Relaxed structures: HfZrPd2Cu2Al2

One point defect at a time was put into HfZrPd2Cu2Al2: Al-on-Cu antisite; Hf vacancy. The perfect cell has 32 atoms. Its lattice was held, and the atoms relaxed.

A neutral Al-on-Cu antisite in HfZrPd2Cu2Al2 (P-4m2), 32-atom cell, relaxed in r2SCAN:
32
Lattice="0 8.896 0 -8.896 0 0 4.448 -4.448 6.3349" pbc="T T T"
Hf -4.448 0.07 0.047
Hf -4.448 4.378 0.047
Al -6.727 6.672 0.037
Al -2.169 6.672 0.037
Pd -4.448 6.672 1.464
Cu -6.706 -0.03 1.555
Cu -2.19 -0.03 1.555
Pd -4.448 2.224 1.584
Pd 0 2.224 1.596
Cu -6.706 4.478 1.555
Cu -2.19 4.478 1.555
Pd 0 6.672 1.572
Al 0 -0.048 3.128
Zr -6.628 2.224 3.13
Zr -2.268 2.224 3.13
Al 0 4.496 3.128
Zr -6.637 -2.224 3.183
Zr -2.259 -2.224 3.183
Al -4.448 -0.016 3.179
Al -4.448 4.464 3.179
Cu 0 -2.224 4.715
Cu -4.448 -2.224 4.801
Pd -2.168 0.046 4.784
Pd 2.168 0.046 4.784
Cu -4.448 2.224 4.799
Al 0 2.224 4.781
Pd -2.168 4.402 4.784
Pd 2.168 4.402 4.784
Hf -4.448 -4.435 6.315
Al -2.235 -2.224 6.327
Al 2.235 -2.224 6.327
Hf -4.448 -0.013 6.315

A neutral Al-on-Cu antisite in HfZrPd2Cu2Al2 (P-4m2), 32-atom cell, relaxed in PBEsol:
32
Lattice="0 8.8497 0 -8.8497 0 0 4.4249 -4.4249 6.305" pbc="T T T"
Hf -4.425 0.067 0.044
Hf -4.425 4.357 0.044
Al -6.695 6.637 0.04
Al -2.154 6.637 0.04
Pd -4.425 6.637 1.467
Cu -6.669 -0.028 1.551
Cu -2.181 -0.028 1.551
Pd -4.425 2.212 1.579
Pd 0 2.212 1.591
Cu -6.669 4.453 1.551
Cu -2.181 4.453 1.551
Pd 0 6.637 1.567
Al 0 -0.052 3.11
Zr -6.595 2.212 3.117
Zr -2.255 2.212 3.117
Al 0 4.477 3.11
Zr -6.604 -2.212 3.168
Zr -2.246 -2.212 3.168
Al -4.425 -0.016 3.164
Al -4.425 4.441 3.164
Cu 0 -2.212 4.691
Cu -4.425 -2.212 4.776
Pd -2.161 0.043 4.757
Pd 2.161 0.043 4.757
Cu -4.425 2.212 4.772
Al 0 2.212 4.755
Pd -2.161 4.382 4.757
Pd 2.161 4.382 4.757
Hf -4.425 -4.412 6.286
Al -2.222 -2.212 6.298
Al 2.222 -2.212 6.298
Hf -4.425 -0.013 6.286

A neutral Hf vacancy in HfZrPd2Cu2Al2 (P-4m2), 32-atom cell, relaxed in r2SCAN:
{"group": "I-4m2", "cell": {"a": 8.896, "c": 12.67}, "sites": [["Al", "2c", 0, 0.5, 0.25], ["Al", "2d", 0, 0.5, 0.75], ["Al", "4e", 0, 0, 0.2525], ["Al", "8g", 0.2481, 0.2481, 0.5], ["Cu", "8i", 0, 0.1538, 0.9225], ["Cu", "8i", 0, 0.2549, 0.3756], ["Hf", "2b", 0, 0, 0.5], ["Hf", "4f", 0, 0.5, 0.5089], ["Pd", "8i", 0, 0.2492, 0.6231], ["Pd", "8i", 0, 0.2579, 0.1264], ["Zr", "8h", 0.2414, 0.2586, 0.75]]}

A neutral Hf vacancy in HfZrPd2Cu2Al2 (P-4m2), 32-atom cell, relaxed in PBEsol:
{"group": "I-4m2", "cell": {"a": 8.85, "c": 12.61}, "sites": [["Al", "2c", 0, 0.5, 0.25], ["Al", "2d", 0, 0.5, 0.75], ["Al", "4e", 0, 0, 0.2521], ["Al", "8g", 0.2483, 0.2483, 0.5], ["Cu", "8i", 0, 0.1553, 0.9218], ["Cu", "8i", 0, 0.2553, 0.3751], ["Hf", "2b", 0, 0, 0.5], ["Hf", "4f", 0, 0.5, 0.5092], ["Pd", "8i", 0, 0.248, 0.6229], ["Pd", "8i", 0, 0.2579, 0.1266], ["Zr", "8h", 0.2412, 0.2588, 0.75]]}
